Relaxed structures: BiTeI

Sheets with different numbers of (0001) layers were taken from layered BiTeI, stacked as in the bulk. Each sheet stands free in vacuum, and its atoms and in-plane lattice relaxed.

BiTeI (P3m1), relaxed in LDA (GPAW):
{"group": "P3m1", "cell": {"a": 4.294, "c": 6.668}, "sites": [["Bi", "1b", "1/3", "2/3", 0.0796], ["I", "1c", "2/3", "1/3", 0.7673], ["Te", "1a", 0, 0, 0.3339]]}

A sheet of BiTeI (P3m1), 1 layer, relaxed in LDA (GPAW):
3
Lattice="4.2768 0 0 -2.1384 3.7039 0 0 0 16.8002" pbc="T T F"
Te 0 2.469 6.518
Bi 0 0 8.222
I 2.138 1.235 10.266

A sheet of BiTeI (P3m1), 2 layers, relaxed in LDA (GPAW):
6
Lattice="4.2846 0 0 -2.1423 3.7105 0 0 0 23.6218" pbc="T T F"
Te 0 2.474 6.574
Bi 0 0 8.271
I 2.142 1.237 10.328
Te 0 2.474 13.281
Bi 0 0 14.99
I 2.142 1.237 17.034

A sheet of BiTeI (P3m1), 3 layers, relaxed in LDA (GPAW):
9
Lattice="4.2898 0 0 -2.1449 3.715 0 0 0 30.4435" pbc="T T F"
Te 0 2.477 6.641
Bi 0 0 8.335
I 2.145 1.238 10.39
Te 0 2.477 13.334
Bi 0 0 15.038
I 2.145 1.238 17.097
Te 0 2.477 20.041
Bi 0 0 21.748
I 2.145 1.238 23.789
